Relaxed structures: LiFeO3

One point defect at a time was put into LiFeO3: Li vacancy; Li-on-Fe antisite; H interstitial. The perfect cell has 40 atoms. Its lattice was held, and the atoms relaxed.

A neutral Li vacancy in LiFeO3 (R-3), 40-atom cell, spin-polarized, relaxed in r2SCAN (VASP):
{"group": "R3", "cell": {"a": 9.646, "c": 13.766}, "sites": [["Fe", "3a", 0, 0, 0.342], ["Fe", "3a", 0, 0, 0.6631], ["Fe", "9b", 0.166, 0.3347, 0.6726], ["Fe", "9b", 0.1667, 0.8322, 0.9932], ["Li", "3a", 0, 0, 0.139], ["Li", "9b", 0.1669, 0.3338, 0.195], ["Li", "9b", 0.1726, 0.3453, 0.4742], ["O", "9b", 0.0037, 0.8166, 0.0737], ["O", "9b", 0.0054, 0.3152, 0.0755], ["O", "9b", 0.0206, 0.8546, 0.7394], ["O", "9b", 0.0216, 0.1703, 0.5922], ["O", "9b", 0.0227, 0.6706, 0.5908], ["O", "9b", 0.141, 0.4723, 0.5905], ["O", "9b", 0.1615, 0.0179, 0.2589], ["O", "9b", 0.1706, 0.1508, 0.4087]]}

A neutral Li vacancy in LiFeO3 (R-3), 40-atom cell, spin-polarized, relaxed in PBEsol (VASP):
{"group": "R3", "cell": {"a": 9.645, "c": 13.711}, "sites": [["Fe", "3a", 0, 0, 0.3404], ["Fe", "3a", 0, 0, 0.6658], ["Fe", "9b", 0.0007, 0.5012, 0.6598], ["Fe", "9b", 0.1648, 0.3338, 0.6718], ["Li", "3a", 0, 0, 0.1379], ["Li", "9b", 0.1673, 0.8324, 0.1944], ["Li", "9b", 0.1719, 0.3448, 0.4738], ["O", "9b", 0.0035, 0.8142, 0.0739], ["O", "9b", 0.0054, 0.3134, 0.0757], ["O", "9b", 0.0218, 0.8559, 0.7402], ["O", "9b", 0.022, 0.1688, 0.5929], ["O", "9b", 0.0247, 0.6713, 0.591], ["O", "9b", 0.1391, 0.4703, 0.591], ["O", "9b", 0.1622, 0.0195, 0.2589], ["O", "9b", 0.1707, 0.1489, 0.408]]}

A neutral Li-on-Fe antisite in LiFeO3 (R-3), 40-atom cell, spin-polarized, relaxed in r2SCAN (VASP):
{"group": "R3", "cell": {"a": 9.646, "c": 13.766}, "sites": [["Fe", "3a", 0, 0, 0.339], ["Fe", "9b", 0.0024, 0.5044, 0.6648], ["Fe", "9b", 0.0121, 0.5042, 0.3394], ["Li", "3a", 0, 0, 0.138], ["Li", "3a", 0, 0, 0.6337], ["Li", "3a", 0, 0, 0.845], ["Li", "9b", 0.0019, 0.4997, 0.1374], ["Li", "9b", 0.0097, 0.5041, 0.8609], ["O", "9b", 0.0038, 0.8146, 0.0764], ["O", "9b", 0.005, 0.3158, 0.0759], ["O", "9b", 0.0185, 0.6712, 0.5947], ["O", "9b", 0.0267, 0.8561, 0.7488], ["O", "9b", 0.0271, 0.1991, 0.5845], ["O", "9b", 0.1579, 0.4877, 0.5958], ["O", "9b", 0.1648, 0.023, 0.2597], ["O", "9b", 0.1702, 0.1482, 0.4099]]}

A neutral Li-on-Fe antisite in LiFeO3 (R-3), 40-atom cell, spin-polarized, relaxed in PBEsol (VASP):
{"group": "R3", "cell": {"a": 9.645, "c": 13.711}, "sites": [["Fe", "3a", 0, 0, 0.3406], ["Fe", "9b", 0.0091, 0.5035, 0.6612], ["Fe", "9b", 0.0202, 0.5114, 0.3399], ["Li", "3a", 0, 0, 0.1385], ["Li", "3a", 0, 0, 0.6494], ["Li", "3a", 0, 0, 0.8518], ["Li", "9b", 0.0041, 0.4999, 0.8607], ["Li", "9b", 0.0055, 0.5022, 0.1388], ["O", "9b", 0.0016, 0.3125, 0.0749], ["O", "9b", 0.0024, 0.815, 0.0722], ["O", "9b", 0.0193, 0.6714, 0.5942], ["O", "9b", 0.0254, 0.8521, 0.7505], ["O", "9b", 0.0284, 0.1909, 0.5854], ["O", "9b", 0.1523, 0.4834, 0.5936], ["O", "9b", 0.1648, 0.0237, 0.2597], ["O", "9b", 0.1725, 0.1451, 0.4089]]}

A neutral H interstitial in LiFeO3 (R-3), 40-atom cell, spin-polarized, relaxed in r2SCAN (VASP):
41
Lattice="4.8232 -2.7847 4.5887 0 5.5694 4.5887 -4.8232 -2.7847 4.5887" pbc="T T T"
Li 0.023 0.03 1.963
O -1.454 -0.133 3.612
O 0.642 1.364 3.603
O 0.868 -1.242 3.67
Fe -2.368 -1.376 4.532
Fe 2.409 -1.435 4.611
Fe 0.037 2.785 4.554
Fe 0.051 0.009 4.742
O 3.933 -1.217 5.632
O 1.885 -2.772 5.721
O -3.01 -2.732 5.656
O -0.938 -1.21 5.693
O -3.271 -0.15 5.662
O 1.551 -0.144 5.695
O -0.577 1.448 5.671
O 1.526 2.951 5.667
O -0.815 3.996 5.673
Li 0.179 -2.621 6.474
Li -2.356 1.428 6.553
Li 2.449 1.416 6.57
H -1.4 -3.522 7.29
Li 2.471 -1.357 7.339
Li -2.401 -1.31 7.334
Li 0.035 2.793 7.307
O -1.516 -2.926 8.068
O 0.897 -3.967 8.174
O 0.654 -1.397 8.187
O -1.495 0.226 8.199
O 3.324 0.188 8.197
O -3.851 1.241 8.184
O 0.958 1.265 8.214
O 3.053 2.74 8.195
O -1.767 2.776 8.193
Fe 0.043 0.024 9.145
Fe 0.063 -2.777 9.309
Fe -2.388 1.412 9.312
Fe 2.467 1.401 9.313
O -0.62 -1.365 10.207
O 1.506 0.143 10.261
O -0.849 1.26 10.296
Li 0.052 -0.025 11.909

A neutral H interstitial in LiFeO3 (R-3), 40-atom cell, spin-polarized, relaxed in PBEsol (VASP) (doubtful):
41
Lattice="4.8226 -2.7843 4.5702 0 5.5686 4.5702 -4.8226 -2.7843 4.5702" pbc="T T T"
Li 0.019 0.019 1.946
O -1.443 -0.139 3.593
O 0.631 1.364 3.588
O 0.879 -1.241 3.655
Fe -2.377 -1.373 4.532
Fe 2.404 -1.44 4.62
Fe 0.051 2.791 4.551
Fe 0.033 0.018 4.698
O -3.005 -2.724 5.632
O 3.931 -1.207 5.611
O -3.275 -0.152 5.632
O 1.571 -0.165 5.648
O 1.522 2.966 5.645
O -0.83 3.984 5.648
O 1.898 -2.768 5.703
O -0.938 -1.185 5.667
O -0.553 1.443 5.652
Li 0.17 -2.613 6.424
Li -2.354 1.421 6.517
Li 2.436 1.414 6.532
H -1.388 -3.572 7.246
Li 2.472 -1.362 7.343
Li -2.403 -1.306 7.297
Li 0.034 2.787 7.29
O -1.519 -2.953 8.031
O 0.909 -3.949 8.133
O 0.634 -1.391 8.153
O -1.489 0.24 8.169
O 3.334 0.202 8.165
O -3.845 1.235 8.153
O 0.966 1.258 8.194
O -1.775 2.782 8.166
O 3.037 2.76 8.173
Fe 0.025 0.022 9.129
Fe 0.062 -2.774 9.248
Fe -2.384 1.422 9.261
Fe 2.461 1.372 9.265
O -0.616 -1.363 10.162
O 1.508 0.154 10.223
O -0.857 1.261 10.27
Li 0.065 -0.022 11.869
